Relaxed structures: W4MoGe5Si5

In W4MoGe5Si5, one Ge atom in 10 (next to 2 Ge, 3 Si and 5 W) was replaced by Al, As or Bi. All runs used one cell of 30 atoms, in which the atoms and the lattice relaxed.

W4MoGe5Si5 (P1), relaxed in r2SCAN:
30
Lattice="6.1088 -2.3106 0.02 3.4468 2.3115 7.5677 -0.0005 -9.2438 -0.0004" pbc="T T T"
W 0.017 -4.622 0.015
W 0.017 0 0.015
Ge 3.503 -6.933 0.536
Ge 3.504 -2.311 0.537
Ge 0.841 -6.933 1.016
Ge 0.841 -2.311 1.016
W 4.352 -9.244 1.525
W 4.352 -4.622 1.525
Si 1.748 -4.622 2.034
Si 1.748 0 2.035
Si 5.235 -6.933 2.505
Si 5.235 -2.311 2.505
W 2.582 -6.933 3.016
W 2.583 -2.311 3.017
Si 6.096 -9.243 3.567
Si 6.096 -4.621 3.567
Ge 3.437 -4.622 4.023
Ge 3.438 0 4.024
Mo 6.94 -6.932 4.536
Mo 6.941 -2.31 4.536
Ge 4.379 -6.932 5.054
Ge 4.38 -2.31 5.054
Ge 7.806 -9.243 5.539
Ge 7.807 -4.621 5.539
W 5.2 -4.621 6.062
W 5.201 0 6.062
Si 8.698 -6.932 6.625
Si 8.698 -2.31 6.625
Si 6.048 -6.932 7.056
Si 6.049 -2.31 7.056

W4MoGe5Si5 (P1), relaxed in PBEsol:
30
Lattice="6.0966 -2.3002 0.0366 3.4604 2.301 7.5679 -0.0003 -9.2016 -0.0006" pbc="T T T"
W 0.017 -4.601 0.014
W 0.017 0 0.014
Ge 3.496 -6.901 0.541
Ge 3.496 -2.3 0.542
Ge 0.845 -6.901 1.019
Ge 0.846 -2.3 1.02
W 4.347 -9.201 1.536
W 4.348 -4.601 1.536
Si 1.747 -4.6 2.034
Si 1.747 0 2.035
Si 5.233 -6.901 2.521
Si 5.233 -2.3 2.521
W 2.586 -6.901 3.02
W 2.586 -2.3 3.02
Si 6.091 -9.201 3.577
Si 6.091 -4.6 3.577
Ge 3.443 -4.601 4.032
Ge 3.443 0 4.033
Mo 6.939 -6.901 4.55
Mo 6.94 -2.3 4.55
Ge 4.381 -6.901 5.057
Ge 4.381 -2.3 5.057
Ge 7.809 -9.201 5.556
Ge 7.809 -4.6 5.556
W 5.206 -4.6 6.069
W 5.206 0.001 6.069
Si 8.695 -6.9 6.635
Si 8.695 -2.3 6.635
Si 6.06 -6.901 7.065
Si 6.06 -2.3 7.065

Al substituting for Ge (next to 2 Ge, 3 Si and 5 W) in W4MoGe5Si5 (P1), 1 in 10, relaxed in r2SCAN:
30
Lattice="6.1098 -2.3054 0.0353 3.466 2.3058 7.5811 -0.0011 -9.2246 0.001" pbc="T T T"
W 0.039 -4.608 0.012
W 0.014 -0.004 0.011
Al 3.497 -6.918 0.529
Ge 3.496 -2.307 0.541
Ge 0.882 -6.92 1.01
Ge 0.848 -2.305 1.027
W 4.372 -9.245 1.547
W 4.364 -4.591 1.55
Si 1.757 -4.626 2.032
Si 1.765 0.014 2.03
Si 5.208 -6.917 2.483
Si 5.246 -2.306 2.517
W 2.588 -6.92 3.05
W 2.584 -2.304 3.034
Si 6.103 -9.22 3.577
Si 6.105 -4.616 3.579
Ge 3.448 -4.61 4.041
Ge 3.45 -0.002 4.043
Mo 6.946 -6.919 4.545
Mo 6.952 -2.305 4.551
Ge 4.391 -6.924 5.064
Ge 4.389 -2.3 5.066
Ge 7.824 -9.224 5.565
Ge 7.804 -4.611 5.594
W 5.205 -4.615 6.071
W 5.218 0.003 6.083
Si 8.701 -6.906 6.661
Si 8.703 -2.318 6.661
Si 6.074 -6.886 7.084
Si 6.071 -2.339 7.087

Al substituting for Ge (next to 2 Ge, 3 Si and 5 W) in W4MoGe5Si5 (P1), 1 in 10, relaxed in PBEsol:
30
Lattice="6.0969 -2.2963 0.0484 3.4751 2.2968 7.5779 -0.0011 -9.1881 0.0008" pbc="T T T"
W 0.039 -4.59 0.011
W 0.015 -0.004 0.01
Al 3.489 -6.891 0.534
Ge 3.489 -2.297 0.545
Ge 0.881 -6.893 1.013
Ge 0.85 -2.296 1.028
W 4.366 -9.209 1.554
W 4.358 -4.572 1.558
Si 1.755 -4.606 2.033
Si 1.763 0.012 2.031
Si 5.203 -6.89 2.495
Si 5.242 -2.297 2.529
W 2.585 -2.294 3.035
W 2.589 -6.893 3.051
Si 6.096 -9.183 3.584
Si 6.098 -4.598 3.586
Ge 3.449 -4.592 4.045
Ge 3.452 -0.002 4.048
Mo 6.942 -6.891 4.554
Mo 6.947 -2.296 4.56
Ge 4.391 -6.896 5.063
Ge 4.389 -2.292 5.066
Ge 7.821 -9.188 5.576
Ge 7.803 -4.593 5.602
W 5.207 -4.597 6.074
W 5.22 0.003 6.086
Si 8.697 -6.88 6.665
Si 8.698 -2.307 6.666
Si 6.079 -6.862 7.087
Si 6.077 -2.327 7.089

As substituting for Ge (next to 2 Ge, 3 Si and 5 W) in W4MoGe5Si5 (P1), 1 in 10, relaxed in r2SCAN:
30
Lattice="6.1135 -2.3131 0.0215 3.451 2.3132 7.5755 0.0013 -9.2491 -0.0018" pbc="T T T"
W 6.112 -6.939 0.039
W 0.017 0.002 0.016
As 3.515 -6.938 0.549
Ge 3.51 -2.312 0.538
Ge 0.819 -6.937 1.026
Ge 0.842 -2.312 1.018
W 4.347 -9.234 1.521
W 4.351 -4.64 1.521
Si 1.748 -4.617 2.036
Si 1.74 -0.008 2.039
Si 5.272 -6.937 2.541
Si 5.24 -2.312 2.513
W 2.591 -6.936 2.997
W 2.591 -2.313 3.014
Si 6.103 -9.253 3.574
Si 6.099 -4.621 3.574
Ge 3.446 -4.625 4.029
Ge 3.443 0.001 4.027
Mo 6.951 -6.938 4.545
Mo 6.948 -2.311 4.542
Ge 4.382 -6.932 5.06
Ge 4.383 -2.317 5.059
Ge 7.815 -9.249 5.546
Ge 7.826 -4.625 5.523
W 5.216 -4.622 6.081
W 5.203 -0.002 6.07
Si 8.713 -6.943 6.623
Si 8.71 -2.305 6.625
Si 6.05 -6.965 7.056
Si 6.053 -2.284 7.054

As substituting for Ge (next to 2 Ge, 3 Si and 5 W) in W4MoGe5Si5 (P1), 1 in 10, relaxed in PBEsol:
30
Lattice="6.0995 -2.303 0.038 3.4635 2.3031 7.5751 0.0011 -9.209 -0.0016" pbc="T T T"
W 0.018 -9.207 0.014
W 6.098 -6.91 0.054
Ge 3.502 -2.302 0.543
As 3.505 -6.908 0.553
Ge 0.824 -6.907 1.029
Ge 0.846 -2.302 1.021
W 4.34 -9.194 1.532
W 4.345 -4.62 1.531
Si 1.747 -4.598 2.036
Si 1.74 -0.007 2.039
Si 5.235 -2.302 2.527
Si 5.264 -6.907 2.553
W 2.593 -6.905 3.001
W 2.594 -2.303 3.017
Si 6.097 -9.213 3.585
Si 6.094 -4.601 3.585
Ge 3.451 -4.605 4.038
Ge 3.447 0.001 4.036
Mo 6.947 -6.908 4.557
Mo 6.944 -2.301 4.554
Ge 4.383 -6.902 5.063
Ge 4.384 -2.306 5.062
Ge 7.825 -4.605 5.54
Ge 7.814 -9.209 5.561
W 5.221 -4.602 6.089
W 5.208 -0.002 6.076
Si 8.707 -6.912 6.635
Si 8.705 -2.296 6.636
Si 6.059 -6.932 7.065
Si 6.061 -2.276 7.063

Bi substituting for Ge (next to 2 Ge, 3 Si and 5 W) in W4MoGe5Si5 (P1), 1 in 10, relaxed in r2SCAN:
30
Lattice="6.1669 -2.329 0.0275 3.4888 2.3306 7.6459 -0.0012 -9.3194 -0.0004" pbc="T T T"
W 0.093 -4.656 0.009
W 0.02 -0.001 0.022
Bi 3.515 -6.989 0.51
Ge 3.548 -2.329 0.551
Ge 0.861 -2.324 1.035
Ge 0.763 -6.994 1.066
W 4.4 -9.38 1.588
W 4.438 -4.6 1.572
Si 1.78 -4.646 2.066
Si 1.756 -0.011 2.076
Si 5.356 -6.984 2.593
Si 5.299 -2.331 2.551
W 2.614 -2.326 3.033
W 2.573 -6.996 3.112
Si 6.152 -9.328 3.632
Si 6.151 -4.648 3.608
Ge 3.466 -4.662 4.057
Ge 3.474 0.002 4.074
Mo 7.003 -6.99 4.595
Mo 7.017 -2.329 4.598
Ge 4.408 -6.98 5.106
Ge 4.43 -2.338 5.087
Ge 7.921 -4.658 5.503
Ge 7.885 -9.319 5.618
W 5.205 -4.659 6.067
W 5.249 0 6.12
Si 8.801 -7.001 6.693
Si 8.812 -2.317 6.703
Si 6.072 -7.087 7.093
Si 6.103 -2.227 7.084

Bi substituting for Ge (next to 2 Ge, 3 Si and 5 W) in W4MoGe5Si5 (P1), 1 in 10, relaxed in PBEsol:
30
Lattice="6.1518 -2.3185 0.0442 3.5011 2.3203 7.6451 -0.0014 -9.2774 -0.0005" pbc="T T T"
W 0.094 -4.636 0.008
W 0.02 -0.001 0.021
Bi 3.508 -6.957 0.518
Ge 3.538 -2.319 0.557
Ge 0.864 -2.314 1.037
Ge 0.767 -6.962 1.068
W 4.392 -9.338 1.6
W 4.432 -4.579 1.583
Si 1.78 -4.627 2.064
Si 1.756 -0.01 2.074
Si 5.346 -6.953 2.605
Si 5.295 -2.32 2.566
W 2.618 -2.315 3.035
W 2.575 -6.964 3.115
Si 6.144 -9.285 3.644
Si 6.146 -4.628 3.618
Ge 3.47 -4.64 4.065
Ge 3.477 0.002 4.082
Mo 6.999 -6.959 4.608
Mo 7.013 -2.318 4.611
Ge 4.408 -6.949 5.109
Ge 4.43 -2.327 5.09
Ge 7.918 -4.637 5.519
Ge 7.882 -9.277 5.635
W 5.209 -4.638 6.075
W 5.251 0 6.126
Si 8.793 -6.968 6.703
Si 8.805 -2.308 6.713
Si 6.08 -7.053 7.1
Si 6.113 -2.219 7.091
